Relaxed structures: Mg2Cd3HgTe6

In Mg2Cd3HgTe6, every Te atom was replaced by S or Se. Each began in the structure of Mg2Cd3HgTe6, and the atoms and the lattice relaxed within its symmetry.

Mg2Cd3HgTe6 (P3m1), relaxed in PBEsol (our DFT code):
{"group": "P3m1", "cell": {"a": 4.586, "c": 22.366}, "sites": [["Cd", "1a", 0, 0, 0.3328], ["Cd", "1b", "1/3", "2/3", 0.0006], ["Cd", "1b", "1/3", "2/3", 0.5004], ["Hg", "1a", 0, 0, 0.8326], ["Mg", "1c", "2/3", "1/3", 0.1676], ["Mg", "1c", "2/3", "1/3", 0.6675], ["Te", "1a", 0, 0, 0.2069], ["Te", "1a", 0, 0, 0.7064], ["Te", "1b", "1/3", "2/3", 0.3748], ["Te", "1b", "1/3", "2/3", 0.8751], ["Te", "1c", "2/3", "1/3", 0.0427], ["Te", "1c", "2/3", "1/3", 0.5426]]}

Mg2Cd3HgTe6 (P3m1), relaxed in AM05 (VASP):
{"group": "P3m1", "cell": {"a": 4.608, "c": 22.489}, "sites": [["Cd", "1a", 0, 0, 0.3327], ["Cd", "1b", "1/3", "2/3", 0.0006], ["Cd", "1b", "1/3", "2/3", 0.5004], ["Hg", "1a", 0, 0, 0.8326], ["Mg", "1c", "2/3", "1/3", 0.1675], ["Mg", "1c", "2/3", "1/3", 0.6675], ["Te", "1a", 0, 0, 0.2069], ["Te", "1a", 0, 0, 0.7064], ["Te", "1b", "1/3", "2/3", 0.3748], ["Te", "1b", "1/3", "2/3", 0.8751], ["Te", "1c", "2/3", "1/3", 0.0428], ["Te", "1c", "2/3", "1/3", 0.5427]]}

Mg2Cd3HgTe6 (P3m1), relaxed in LDA (CP2K):
{"group": "P3m1", "cell": {"a": 4.562, "c": 22.278}, "sites": [["Cd", "1a", 0, 0, 0.3332], ["Cd", "1b", "1/3", "2/3", 0.0005], ["Cd", "1b", "1/3", "2/3", 0.5002], ["Hg", "1a", 0, 0, 0.8332], ["Mg", "1c", "2/3", "1/3", 0.167], ["Mg", "1c", "2/3", "1/3", 0.667], ["Te", "1a", 0, 0, 0.2073], ["Te", "1a", 0, 0, 0.7069], ["Te", "1b", "1/3", "2/3", 0.3749], ["Te", "1b", "1/3", "2/3", 0.8753], ["Te", "1c", "2/3", "1/3", 0.0423], ["Te", "1c", "2/3", "1/3", 0.5422]]}

Mg2Cd3HgS6 (P3m1), relaxed in PBEsol (our DFT code):
{"group": "P3m1", "cell": {"a": 4.091, "c": 19.932}, "sites": [["Cd", "1a", 0, 0, 0.3314], ["Cd", "1b", "1/3", "2/3", 0.0024], ["Cd", "1b", "1/3", "2/3", 0.5014], ["Hg", "1a", 0, 0, 0.8302], ["Mg", "1c", "2/3", "1/3", 0.1683], ["Mg", "1c", "2/3", "1/3", 0.6675], ["S", "1a", 0, 0, 0.2047], ["S", "1a", 0, 0, 0.7029], ["S", "1b", "1/3", "2/3", 0.375], ["S", "1b", "1/3", "2/3", 0.876], ["S", "1c", "2/3", "1/3", 0.0456], ["S", "1c", "2/3", "1/3", 0.5447]]}

Mg2Cd3HgS6 (P3m1), relaxed in LDA (CP2K):
{"group": "P3m1", "cell": {"a": 4.079, "c": 19.821}, "sites": [["Cd", "1a", 0, 0, 0.3315], ["Cd", "1b", "1/3", "2/3", 0.002], ["Cd", "1b", "1/3", "2/3", 0.5017], ["Hg", "1a", 0, 0, 0.8306], ["Mg", "1c", "2/3", "1/3", 0.1683], ["Mg", "1c", "2/3", "1/3", 0.6681], ["S", "1a", 0, 0, 0.2047], ["S", "1a", 0, 0, 0.7035], ["S", "1b", "1/3", "2/3", 0.3749], ["S", "1b", "1/3", "2/3", 0.8753], ["S", "1c", "2/3", "1/3", 0.0448], ["S", "1c", "2/3", "1/3", 0.5446]]}

Mg2Cd3HgSe6 (P3m1), relaxed in PBEsol (our DFT code):
{"group": "P3m1", "cell": {"a": 4.281, "c": 20.847}, "sites": [["Cd", "1a", 0, 0, 0.3318], ["Cd", "1b", "1/3", "2/3", 0.002], ["Cd", "1b", "1/3", "2/3", 0.501], ["Hg", "1a", 0, 0, 0.8309], ["Mg", "1c", "2/3", "1/3", 0.1684], ["Mg", "1c", "2/3", "1/3", 0.6676], ["Se", "1a", 0, 0, 0.2053], ["Se", "1a", 0, 0, 0.7036], ["Se", "1b", "1/3", "2/3", 0.3748], ["Se", "1b", "1/3", "2/3", 0.8758], ["Se", "1c", "2/3", "1/3", 0.0449], ["Se", "1c", "2/3", "1/3", 0.544]]}

Mg2Cd3HgSe6 (P3m1), relaxed in AM05 (VASP):
{"group": "P3m1", "cell": {"a": 4.301, "c": 20.957}, "sites": [["Cd", "1a", 0, 0, 0.3317], ["Cd", "1b", "1/3", "2/3", 0.002], ["Cd", "1b", "1/3", "2/3", 0.5011], ["Hg", "1a", 0, 0, 0.8309], ["Mg", "1c", "2/3", "1/3", 0.1683], ["Mg", "1c", "2/3", "1/3", 0.6675], ["Se", "1a", 0, 0, 0.2052], ["Se", "1a", 0, 0, 0.7036], ["Se", "1b", "1/3", "2/3", 0.3748], ["Se", "1b", "1/3", "2/3", 0.8757], ["Se", "1c", "2/3", "1/3", 0.045], ["Se", "1c", "2/3", "1/3", 0.5442]]}

Mg2Cd3HgSe6 (P3m1), relaxed in LDA (CP2K):
{"group": "P3m1", "cell": {"a": 4.257, "c": 20.719}, "sites": [["Cd", "1a", 0, 0, 0.3322], ["Cd", "1b", "1/3", "2/3", 0.0019], ["Cd", "1b", "1/3", "2/3", 0.501], ["Hg", "1a", 0, 0, 0.8315], ["Mg", "1c", "2/3", "1/3", 0.1682], ["Mg", "1c", "2/3", "1/3", 0.6673], ["Se", "1a", 0, 0, 0.2056], ["Se", "1a", 0, 0, 0.7041], ["Se", "1b", "1/3", "2/3", 0.3749], ["Se", "1b", "1/3", "2/3", 0.8757], ["Se", "1c", "2/3", "1/3", 0.0443], ["Se", "1c", "2/3", "1/3", 0.5434]]}
